Crystal record: HgMnV3O10 (C2/m)

The starting structure is that of V4HgO10 (C2/m), with the V on one of its sites replaced by Mn.

Method
VASP relaxed the atoms and the lattice in PBE+U, with PBE PAW potentials (O, V_pv, Mn_pv, Hg), a 520 eV cutoff, Gaussian smearing of 0.05 eV, U = 3.25 eV on V d, U = 3.9 eV on Mn d and 6×2×6 k-points along the computed cell's own vectors. r2SCAN was run once at that geometry, with no U, from the same starting spins. The spins are collinear and spin–orbit coupling is left out, so no moment has an orbital part. An atom's moment is the part within a sphere round it, so the atoms' moments needn't add up to the cell's. In a test, such moments on V to Ni lay typically 0.2 to 0.4 μB from measured ordered moments. In a test, a search of spin orders like the one below ended with antiparallel spins for three in four known antiferromagnets, and with parallel ones for seven in eight ferromagnets.

Computing times, on virtual CPUs of a shared Intel Xeon server
Method | k-points | Work | Runs | Total CPU time
PBE+U (VASP) | 6×2×6 | 1 cell of 30 atoms, relaxed | 7 | 13 h
r2SCAN (VASP) | 6×2×6 | 1 cell of 30 atoms, fixed geometry | 1 | 3.8 h
A total includes any relaxation, mostly from another method's geometry, and further runs for band edges, spin states, other properties or references, whose cells and meshes can differ.

The PBE+U formation energy is against the pure elements, each relaxed by the same method but with no U on V or Mn. It includes the fitted corrections of Wang et al. (2021) that the Materials Project uses: −0.687 eV for each O, −1.700 eV for each V and −1.668 eV for each Mn. In a test on known compounds, such values lay typically 0.05 eV per atom from measured enthalpies, and over 0.18 in one case of ten. It doesn't show whether the crystal is stable against other compounds.

Structure
The crystal is monoclinic, C2/m (No. 12), with a = 23.453 Å, b = 3.669 Å, c = 9.758 Å, β = 92.6°. These and the sites are of the conventional cell, and the computed one has 30 atoms.

Element | Site | Position | Spin moment in PBE+U (μB) | Spin moment in r2SCAN (μB)
O | 4i | 0.1845, 0, 0.3349 | 0.00 | 0.00
O | 4i | 0.2293, 0, 0.7106 | 0.00 | 0.01
O | 4i | 0.2903, 0, 0.4559 | 0.00 | 0.00
O | 4i | 0.3362, 0, 0.1653 | −0.05 | −0.02
O | 4i | 0.4578, 0, 0.1638 | −0.09 | 0.04
O | 4i | 0.8998, 0, 0.0052 | −0.06 | 0.00
O | 4i | 0.6353, 0, 0.1413 | −0.02 | 0.00
O | 4i | 0.1214, 0, 0.5633 | 0.00 | 0.00
O | 4i | 0.2230, 0, 0.0945 | −0.01 | 0.00
O | 4i | 0.0708, 0, 0.2760 | 0.00 | 0.00
V | 4i | 0.1879, 0, 0.5258 | 0.01 | 0.01
V | 4i | 0.2674, 0, 0.2290 | 0.07 | 0.08
V | 4i | 0.1283, 0, 0.1891 | 0.04 | 0.05
Mn | 4i | 0.3971, 0, 0.0565 | 3.03 | 2.72
Hg | 4i | 0.4825, 0, 0.3727 | 0.01 | 0.02

Results
Net spin moment of the 30-atom cell: PBE+U gives 6.00 μB, r2SCAN gives 5.99 μB
Formation energy: PBE+U gives −1.946 eV/atom
Volume: PBE+U gives 13.98 Å³ per atom

In PBE+U the state given has parallel spins, and a gap at the computed k-points. Its spins started with sizes of 3 μB on V and 5 μB on Mn. The crystal was first relaxed from a start with parallel spins, and one other pattern of signs was then tried at that geometry. The first state is the one given. The other had antiparallel spins that cancel, and lay within 1 meV per atom of Mn of it, above or below. So small a difference leaves the true order open. The relaxation kept the symmetry of the atoms and their starting spins. Any distortions of under 0.02 Å were then averaged out.